Relaxed structures: Sc2IrCo

Films of Sc2IrCo with (110) faces were cut to different thicknesses. Each has the bulk's composition, and bare surfaces. The in-plane lattice was held at the bulk's, and all atoms relaxed.

The (110) surface of Sc2IrCo (Fm-3m), 4.4 Å film, spin-polarized, relaxed in r2SCAN:
8
Lattice="4.5056 0 0 0 6.3718 0 0 0 15.2212" pbc="T T F"
Sc 0 1.567 6.417
Sc 0 4.805 6.417
Co 2.253 3.186 6.719
Ir 2.253 0 6.775
Ir 0 3.186 8.447
Co 0 0 8.503
Sc 2.253 1.619 8.804
Sc 2.253 4.753 8.804

The (110) surface of Sc2IrCo (Fm-3m), 4.4 Å film, spin-polarized, relaxed in PBEsol:
8
Lattice="4.4425 0 0 0 6.2826 0 0 0 15.2212" pbc="T T F"
Sc 0 1.567 6.422
Sc 0 4.715 6.422
Ir 2.221 0 6.732
Co 2.221 3.141 6.819
Co 0 0 8.402
Ir 0 3.141 8.49
Sc 2.221 1.574 8.8
Sc 2.221 4.709 8.8

The (110) surface of Sc2IrCo (Fm-3m), 6.7 Å film, spin-polarized, relaxed in r2SCAN:
12
Lattice="4.5056 0 0 0 6.3718 0 0 0 17.4425" pbc="T T F"
Sc 0 1.587 6.438
Sc 0 4.785 6.438
Ir 2.253 0 6.606
Co 2.253 3.186 6.6
Co 0 0 8.721
Sc 2.253 1.588 8.721
Ir 0 3.186 8.721
Sc 2.253 4.783 8.721
Ir 2.253 0 10.836
Co 2.253 3.186 10.842
Sc 0 1.587 11.004
Sc 0 4.785 11.004

The (110) surface of Sc2IrCo (Fm-3m), 6.7 Å film, spin-polarized, relaxed in PBEsol:
12
Lattice="4.4425 0 0 0 6.2826 0 0 0 17.4425" pbc="T T F"
Sc 0 1.567 6.459
Sc 0 4.716 6.459
Ir 2.221 0 6.611
Co 2.221 3.141 6.707
Co 0 0 8.721
Sc 2.221 1.558 8.721
Ir 0 3.141 8.721
Sc 2.221 4.724 8.721
Co 2.221 3.141 10.736
Ir 2.221 0 10.832
Sc 0 1.567 10.983
Sc 0 4.716 10.983

The (110) surface of Sc2IrCo (Fm-3m), 8.9 Å film, spin-polarized, relaxed in r2SCAN:
16
Lattice="4.5056 0 0 0 6.3718 0 0 0 19.6637" pbc="T T F"
Sc 0 1.592 6.417
Sc 0 4.779 6.417
Ir 2.253 0 6.612
Co 2.253 3.186 6.595
Co 0 0 8.683
Sc 2.253 1.593 8.719
Ir 0 3.186 8.653
Sc 2.253 4.779 8.719
Sc 0 1.593 10.944
Sc 0 4.779 10.944
Ir 2.253 0 11.011
Co 2.253 3.186 10.98
Co 0 0 13.068
Ir 0 3.186 13.051
Sc 2.253 1.594 13.247
Sc 2.253 4.778 13.247

The (110) surface of Sc2IrCo (Fm-3m), 8.9 Å film, spin-polarized, relaxed in PBEsol:
16
Lattice="4.4425 0 0 0 6.2826 0 0 0 19.6637" pbc="T T F"
Sc 0 1.567 6.444
Sc 0 4.716 6.444
Ir 2.221 0 6.645
Co 2.221 3.141 6.737
Co 0 0 8.671
Sc 2.221 1.565 8.73
Ir 0 3.141 8.664
Sc 2.221 4.718 8.73
Sc 0 1.577 10.933
Sc 0 4.706 10.933
Ir 2.221 0 11
Co 2.221 3.141 10.993
Co 0 0 12.927
Ir 0 3.141 13.019
Sc 2.221 1.575 13.22
Sc 2.221 4.708 13.22

The (110) surface of Sc2IrCo (Fm-3m), 11.1 Å film, spin-polarized, relaxed in r2SCAN:
20
Lattice="4.5056 0 0 0 6.3718 0 0 0 21.8849" pbc="T T F"
Sc 0 1.595 6.407
Sc 0 4.776 6.407
Ir 2.253 0 6.59
Co 2.253 3.186 6.575
Co 0 0 8.691
Sc 2.253 1.593 8.699
Ir 0 3.186 8.651
Sc 2.253 4.778 8.699
Ir 2.253 0 10.942
Sc 0 1.595 10.942
Co 2.253 3.186 10.942
Sc 0 4.777 10.942
Co 0 0 13.194
Sc 2.253 1.593 13.186
Ir 0 3.186 13.234
Sc 2.253 4.778 13.186
Ir 2.253 0 15.295
Co 2.253 3.186 15.31
Sc 0 1.595 15.478
Sc 0 4.776 15.478

The (110) surface of Sc2IrCo (Fm-3m), 11.1 Å film, spin-polarized, relaxed in PBEsol:
20
Lattice="4.4425 0 0 0 6.2826 0 0 0 21.8849" pbc="T T F"
Sc 0 1.567 6.443
Sc 0 4.716 6.443
Ir 2.221 0 6.64
Co 2.221 3.141 6.735
Co 0 0 8.697
Sc 2.221 1.568 8.72
Ir 0 3.141 8.688
Sc 2.221 4.715 8.72
Ir 2.221 0 10.942
Sc 0 1.576 10.942
Co 2.221 3.141 10.942
Sc 0 4.707 10.942
Co 0 0 13.188
Sc 2.221 1.568 13.165
Ir 0 3.141 13.197
Sc 2.221 4.715 13.165
Co 2.221 3.141 15.149
Ir 2.221 0 15.245
Sc 0 1.567 15.442
Sc 0 4.716 15.442
